Relaxed structures: Ir2NiCu2Al5

Films of Ir2NiCu2Al5 with (010) faces were cut to different thicknesses. Each has the bulk's composition, and bare surfaces. Indices refer to the conventional cell of the ordered crystal (Amm2). The in-plane lattice was held at the bulk's, and all atoms relaxed.

Ir2NiCu2Al5 (Amm2), relaxed in PBEsol:
{"group": "Amm2", "cell": {"a": 2.955, "b": 4.18, "c": 20.865}, "sites": [["Al", "2a", 0, 0, 0.2011], ["Al", "2a", 0, 0, 0.3985], ["Al", "2a", 0, 0, 0.6042], ["Al", "2a", 0, 0, 0.797], ["Al", "2a", 0, 0, 0.9998], ["Cu", "2b", 0.5, 0, 0.2997], ["Cu", "2b", 0.5, 0, 0.8972], ["Ir", "2b", 0.5, 0, 0.1015], ["Ir", "2b", 0.5, 0, 0.4984], ["Ni", "2b", 0.5, 0, 0.7024]]}

The (010) surface of Ir2NiCu2Al5 (Amm2), 4.2 Å film, relaxed in r2SCAN:
20
Lattice="20.8921 0 0 0 2.9583 0 0 0 15.0864" pbc="T T F"
Al 2.032 0 6.295
Al 6.272 0 6.259
Al 10.406 0 6.395
Cu 4.139 1.479 6.423
Ir 8.309 1.479 6.385
Al 14.745 0 6.556
Cu 12.639 1.479 6.613
Al 18.767 0 6.652
Ir 0.036 1.479 6.661
Ni 16.67 1.479 6.847
Ni 6.224 1.479 8.24
Al 8.321 0 8.435
Ir 10.482 1.479 8.425
Al 4.299 0 8.53
Cu 2.193 1.479 8.473
Al 20.852 0 8.691
Cu 14.585 1.479 8.663
Ir 18.755 1.479 8.702
Al 12.478 0 8.792
Al 16.718 0 8.827

The (010) surface of Ir2NiCu2Al5 (Amm2), 4.2 Å film, relaxed in PBEsol:
20
Lattice="20.8638 0 0 0 2.9557 0 0 0 15.0864" pbc="T T F"
Al 6.26 0 6.235
Al 2.029 0 6.275
Al 10.393 0 6.37
Cu 4.132 1.478 6.436
Ir 8.296 1.478 6.398
Al 14.727 0 6.539
Al 18.743 0 6.634
Cu 12.622 1.478 6.628
Ir 0.039 1.478 6.68
Ni 16.646 1.478 6.865
Ni 6.215 1.478 8.222
Ir 10.471 1.478 8.406
Al 4.295 0 8.548
Al 8.311 0 8.453
Cu 2.19 1.478 8.458
Al 20.825 0 8.716
Cu 14.564 1.478 8.65
Ir 18.728 1.478 8.688
Al 12.461 0 8.811
Al 16.692 0 8.852

The (010) surface of Ir2NiCu2Al5 (Amm2), 6.3 Å film, relaxed in r2SCAN:
30
Lattice="20.8921 0 0 0 2.9583 0 0 0 17.1727" pbc="T T F"
Al 2.044 0 6.364
Al 14.731 0 6.409
Al 18.764 0 6.449
Al 6.279 0 6.489
Al 10.399 0 6.451
Cu 12.599 1.479 6.532
Ir 0.014 1.479 6.591
Cu 4.157 1.479 6.551
Ir 8.321 1.479 6.598
Ni 16.685 1.479 6.668
Al 4.212 0 8.586
Al 8.316 0 8.586
Al 12.618 0 8.586
Al 16.678 0 8.586
Al 20.865 0 8.586
Cu 2.162 1.479 8.586
Ni 6.155 1.479 8.586
Ir 10.591 1.479 8.586
Cu 14.639 1.479 8.586
Ir 18.714 1.479 8.586
Ni 16.685 1.479 10.504
Ir 0.014 1.479 10.582
Cu 4.157 1.479 10.621
Ir 8.321 1.479 10.574
Cu 12.599 1.479 10.64
Al 6.279 0 10.683
Al 10.399 0 10.722
Al 18.764 0 10.723
Al 2.044 0 10.809
Al 14.731 0 10.764

The (010) surface of Ir2NiCu2Al5 (Amm2), 6.3 Å film, relaxed in PBEsol:
30
Lattice="20.8638 0 0 0 2.9557 0 0 0 17.1727" pbc="T T F"
Al 2.043 0 6.352
Al 10.388 0 6.446
Al 14.71 0 6.4
Al 18.737 0 6.444
Al 6.268 0 6.481
Cu 12.581 1.478 6.538
Ir 0.013 1.478 6.593
Cu 4.149 1.478 6.553
Ir 8.311 1.478 6.6
Ni 16.663 1.478 6.673
Al 4.204 0 8.586
Al 8.303 0 8.586
Al 12.604 0 8.586
Al 16.655 0 8.586
Al 20.842 0 8.586
Cu 2.155 1.478 8.586
Ni 6.147 1.478 8.586
Ir 10.574 1.478 8.586
Cu 14.62 1.478 8.586
Ir 18.691 1.478 8.586
Ni 16.663 1.478 10.5
Ir 0.013 1.478 10.58
Cu 4.149 1.478 10.62
Ir 8.311 1.478 10.572
Cu 12.581 1.478 10.635
Al 6.268 0 10.692
Al 10.388 0 10.727
Al 18.737 0 10.729
Al 2.043 0 10.821
Al 14.71 0 10.773

The (010) surface of Ir2NiCu2Al5 (Amm2), 8.3 Å film, relaxed in r2SCAN:
40
Lattice="20.8921 0 0 0 2.9583 0 0 0 19.2591" pbc="T T F"
Al 2.015 0 6.332
Al 6.286 0 6.365
Al 10.415 0 6.359
Al 14.749 0 6.471
Al 18.747 0 6.525
Cu 4.156 1.479 6.466
Ir 8.33 1.479 6.483
Cu 12.594 1.479 6.512
Ir 20.877 1.479 6.634
Ni 16.698 1.479 6.796
Al 4.22 0 8.503
Al 8.316 0 8.464
Ni 6.187 1.479 8.512
Al 12.591 0 8.562
Al 20.878 0 8.622
Cu 2.149 1.479 8.568
Ir 10.545 1.479 8.556
Cu 14.636 1.479 8.639
Al 16.688 0 8.715
Ir 18.739 1.479 8.73
Al 6.242 0 10.544
Ir 8.293 1.479 10.529
Al 10.432 0 10.637
Cu 4.19 1.479 10.62
Al 2.145 0 10.697
Ir 0.099 1.479 10.703
Cu 12.595 1.479 10.691
Ni 16.633 1.479 10.747
Al 14.667 0 10.756
Al 18.762 0 10.795
Ni 6.252 1.479 12.463
Ir 10.431 1.479 12.625
Al 8.301 0 12.734
Cu 2.147 1.479 12.747
Al 4.303 0 12.788
Cu 14.602 1.479 12.793
Ir 18.776 1.479 12.776
Al 12.461 0 12.927
Al 16.732 0 12.894
Al 20.861 0 12.9

The (010) surface of Ir2NiCu2Al5 (Amm2), 8.3 Å film, relaxed in PBEsol:
40
Lattice="20.8638 0 0 0 2.9557 0 0 0 19.2591" pbc="T T F"
Al 2.011 0 6.306
Al 6.274 0 6.355
Al 10.405 0 6.357
Al 14.731 0 6.459
Al 18.718 0 6.515
Cu 4.145 1.478 6.469
Ir 8.32 1.478 6.487
Cu 12.579 1.478 6.536
Ir 20.847 1.478 6.635
Ni 16.675 1.478 6.806
Al 4.212 0 8.507
Al 8.302 0 8.469
Cu 2.141 1.478 8.545
Ni 6.178 1.478 8.505
Al 12.579 0 8.584
Al 20.853 0 8.624
Ir 10.531 1.478 8.556
Cu 14.619 1.478 8.627
Al 16.665 0 8.724
Ir 18.716 1.478 8.728
Al 6.233 0 10.535
Ir 8.284 1.478 10.532
Al 10.421 0 10.635
Cu 4.187 1.478 10.632
Al 2.147 0 10.675
Ir 0.099 1.478 10.703
Cu 12.573 1.478 10.714
Al 14.644 0 10.752
Al 18.734 0 10.79
Ni 16.61 1.478 10.754
Ni 6.243 1.478 12.453
Ir 10.415 1.478 12.624
Al 8.286 0 12.744
Cu 2.147 1.478 12.724
Al 4.299 0 12.8
Cu 14.577 1.478 12.79
Ir 18.752 1.478 12.772
Al 16.706 0 12.905
Al 20.837 0 12.902
Al 12.442 0 12.953
